Relaxed structures from a DFT study of interstitial Ni in Al2O3 (R-3c)

They can include metastable forms and reference structures, such as a clean host or a free molecule. Learned potentials proposed many of the starting structures, and made any amorphous part.

A periodic cell (Al32NiO48, charge +3, atomic moments summing to 1 μB), relaxed in r2SCAN:
81
Lattice="-4.7595 -8.2436 0 -9.5189 0 0 -4.7595 -2.7479 -8.6638" pbc="T T T"
Al -14.282 -8.253 -8.439
Al -11.89 -4.099 -8.442
Al -7.16 -4.109 -8.436
Al -9.524 -8.224 -8.268
O -13.515 -6.748 -7.664
O -13.574 -4.185 -7.655
O -13.355 -9.608 -7.58
O -8.573 -9.586 -7.553
O -15.91 -8.32 -7.551
O -8.81 -6.727 -7.55
O -10.999 -5.473 -7.569
O -6.233 -5.515 -7.647
O -8.792 -4.228 -7.584
O -11.184 -2.619 -7.585
O -11.178 -8.374 -7.549
O -6.404 -2.664 -7.546
Al -11.887 -6.882 -6.772
Al -7.175 -6.849 -6.76
Al -9.524 -2.74 -6.762
Al -4.73 -2.699 -6.779
Al -14.262 -5.493 -6.599
Al -16.65 -9.607 -6.254
Al -11.914 -9.617 -6.251
Al -9.52 -5.474 -6.257
O -12.664 -5.538 -5.456
O -10.252 -9.756 -5.417
O -15.018 -9.739 -5.414
O -12.633 -8.098 -5.408
O -7.848 -8.111 -5.41
O -10.453 -6.854 -5.423
O -15.103 -6.822 -5.41
O -7.852 -5.611 -5.398
O -5.503 -4.144 -5.375
O -10.229 -3.995 -5.42
O -12.853 -2.752 -5.411
O -8.076 -2.726 -5.407
Al -14.272 -8.313 -4.591
Al -9.523 -8.235 -4.58
Al -11.839 -4.065 -4.603
Al -7.233 -4.092 -4.561
Ni -4.768 -5.484 -4.335
Al -11.82 -6.877 -4.108
Al -7.215 -6.904 -4.066
Al -9.531 -2.734 -4.089
Al -4.782 -2.655 -4.078
O -10.977 -8.243 -3.262
O -6.201 -8.216 -3.258
O -13.551 -6.824 -3.294
O -11.202 -5.358 -3.271
O -3.95 -4.147 -3.259
O -11.205 -2.858 -3.26
O -6.42 -2.871 -3.261
O -8.802 -1.213 -3.252
O -4.035 -1.23 -3.255
O -8.825 -6.974 -3.249
O -6.389 -5.431 -3.213
O -8.6 -4.115 -3.246
Al -9.534 -5.495 -2.412
Al -7.139 -1.351 -2.418
Al -2.404 -1.362 -2.415
Al -4.792 -5.476 -2.071
Al -14.323 -8.269 -1.891
Al -9.53 -8.229 -1.907
Al -11.879 -4.12 -1.909
Al -7.167 -4.086 -1.897
O -12.649 -8.305 -1.123
O -7.87 -8.35 -1.084
O -10.261 -6.741 -1.086
O -8.054 -5.496 -1.101
O -10.243 -4.242 -1.119
O -7.876 -2.594 -1.121
O -3.143 -2.649 -1.118
O -10.48 -1.382 -1.116
O -5.698 -1.361 -1.089
O -5.48 -6.783 -1.015
O -12.821 -5.453 -1.023
O -5.538 -4.221 -1.006
Al -9.53 -2.745 -0.402
Al -11.893 -6.86 -0.234
Al -7.163 -6.87 -0.227
Al -4.771 -2.716 -0.231

A periodic cell (Al32NiO48, charge +1, atomic moments summing to 1 μB), relaxed in r2SCAN:
81
Lattice="-4.7595 -8.2436 0 -9.5189 0 0 -4.7595 -2.7479 -8.6638" pbc="T T T"
Al -9.526 -8.26 -8.431
Al -11.905 -4.118 -8.433
Al -7.123 -4.118 -8.437
Al -14.271 -8.241 -8.315
O -13.346 -9.619 -7.558
O -8.6 -9.619 -7.573
O -15.93 -8.366 -7.561
O -11.166 -8.355 -7.574
O -8.764 -6.761 -7.639
O -13.54 -6.749 -7.559
O -10.976 -5.512 -7.623
O -6.196 -5.495 -7.603
O -13.537 -4.233 -7.578
O -8.798 -4.209 -7.636
O -11.173 -2.642 -7.577
O -6.412 -2.638 -7.578
Al -7.11 -6.871 -6.759
Al -11.898 -6.873 -6.733
Al -4.756 -2.752 -6.743
Al -9.522 -2.738 -6.743
Al -9.48 -5.498 -6.511
Al -14.266 -5.493 -6.254
Al -16.665 -9.618 -6.248
Al -11.897 -9.623 -6.25
O -7.747 -5.578 -5.531
O -15.007 -9.733 -5.412
O -10.254 -9.742 -5.412
O -12.622 -8.135 -5.405
O -7.87 -8.12 -5.415
O -15.172 -6.884 -5.42
O -10.425 -6.896 -5.445
O -12.612 -5.613 -5.4
O -10.293 -4.006 -5.445
O -5.463 -4.005 -5.42
O -8.073 -2.762 -5.414
O -12.827 -2.735 -5.407
Al -9.514 -8.286 -4.578
Al -14.273 -8.25 -4.573
Al -11.948 -4.105 -4.556
Al -7.095 -4.107 -4.599
Ni -9.514 -5.494 -4.335
Al -11.943 -6.887 -4.064
Al -7.092 -6.889 -4.11
Al -9.527 -2.706 -4.086
Al -4.767 -2.744 -4.091
O -6.214 -8.258 -3.256
O -6.429 -5.383 -3.264
O -11.171 -2.876 -3.25
O -6.419 -2.857 -3.26
O -8.786 -1.252 -3.253
O -4.033 -1.26 -3.252
O -10.967 -8.232 -3.25
O -13.577 -6.987 -3.244
O -8.749 -6.986 -3.22
O -8.617 -4.095 -3.219
O -3.866 -4.11 -3.243
O -11.292 -5.416 -3.132
Al -4.775 -5.499 -2.41
Al -7.144 -1.37 -2.414
Al -2.376 -1.376 -2.417
Al -9.563 -5.497 -2.159
Al -9.518 -8.256 -1.92
Al -14.283 -8.243 -1.921
Al -11.931 -4.123 -1.903
Al -7.143 -4.123 -1.932
O -12.628 -8.354 -1.086
O -7.866 -8.353 -1.088
O -5.502 -6.762 -1.087
O -12.844 -5.5 -1.062
O -5.501 -4.245 -1.106
O -7.874 -2.64 -1.091
O -3.111 -2.626 -1.103
O -10.441 -1.375 -1.092
O -5.694 -1.375 -1.107
O -10.242 -6.785 -1.029
O -8.066 -5.482 -1.041
O -10.276 -4.234 -1.026
Al -4.769 -2.753 -0.351
Al -11.916 -6.876 -0.225
Al -7.136 -6.876 -0.233
Al -9.514 -2.734 -0.234

A periodic cell (Al32NiO48, charge -1, atomic moments summing to 0.7 μB), relaxed in r2SCAN:
81
Lattice="-4.7595 -8.2436 0 -9.5189 0 0 -4.7595 -2.7479 -8.6638" pbc="T T T"
Al -14.273 -8.256 -8.378
Al -9.528 -8.258 -8.42
Al -7.131 -4.155 -8.384
Al -11.893 -4.127 -8.419
O -6.111 -5.535 -7.675
O -8.875 -4.185 -7.694
O -13.35 -9.626 -7.567
O -8.594 -9.614 -7.569
O -15.924 -8.363 -7.551
O -11.17 -8.38 -7.577
O -13.516 -6.778 -7.575
O -8.79 -6.782 -7.613
O -10.985 -5.518 -7.587
O -13.517 -4.228 -7.576
O -11.178 -2.633 -7.569
O -6.399 -2.661 -7.549
Al -11.894 -6.89 -6.724
Al -7.111 -6.851 -6.741
Al -9.522 -2.746 -6.731
Al -4.726 -2.748 -6.732
Al -9.52 -5.515 -6.383
Al -14.25 -5.508 -6.284
Al -16.651 -9.601 -6.23
Al -11.884 -9.6 -6.241
O -7.643 -5.303 -5.95
O -15.007 -9.714 -5.398
O -10.229 -9.731 -5.405
O -12.657 -8.139 -5.412
O -7.861 -8.117 -5.403
O -15.192 -6.851 -5.402
O -10.503 -6.939 -5.438
O -12.622 -5.611 -5.41
O -10.283 -3.974 -5.438
O -5.381 -3.997 -5.428
O -12.793 -2.735 -5.402
O -8.06 -2.694 -5.408
Al -7.018 -4.075 -4.713
Al -14.289 -8.227 -4.562
Al -11.897 -4.129 -4.557
Al -9.502 -8.231 -4.538
Ni -8.764 -5.324 -4.337
Al -11.902 -6.892 -4.086
Al -9.507 -2.718 -4.064
Al -4.725 -2.747 -4.083
Al -7.132 -6.872 -3.971
O -6.397 -2.867 -3.281
O -10.997 -8.272 -3.24
O -6.204 -8.261 -3.224
O -13.547 -6.985 -3.235
O -11.235 -5.412 -3.199
O -6.324 -5.374 -3.196
O -3.827 -4.121 -3.235
O -11.171 -2.867 -3.238
O -4.019 -1.331 -3.214
O -8.787 -1.23 -3.243
O -8.778 -7.199 -3.075
O -8.692 -3.915 -2.976
Al -4.72 -5.499 -2.384
Al -7.146 -1.397 -2.416
Al -2.371 -1.392 -2.382
Al -9.563 -5.552 -2.285
Al -14.267 -8.25 -1.915
Al -9.523 -8.307 -1.866
Al -11.895 -4.135 -1.916
Al -7.143 -4.138 -1.949
O -12.624 -8.357 -1.071
O -5.482 -6.781 -1.054
O -12.824 -5.508 -1.063
O -8.054 -5.523 -1.054
O -5.492 -4.243 -1.074
O -3.096 -2.663 -1.067
O -10.418 -1.39 -1.094
O -5.702 -1.408 -1.095
O -7.843 -8.406 -1.037
O -10.262 -6.803 -1.022
O -10.28 -4.288 -1.024
O -7.831 -2.63 -1.048
Al -9.494 -2.767 -0.271
Al -4.761 -2.764 -0.276
Al -11.91 -6.882 -0.211
Al -7.138 -6.902 -0.225
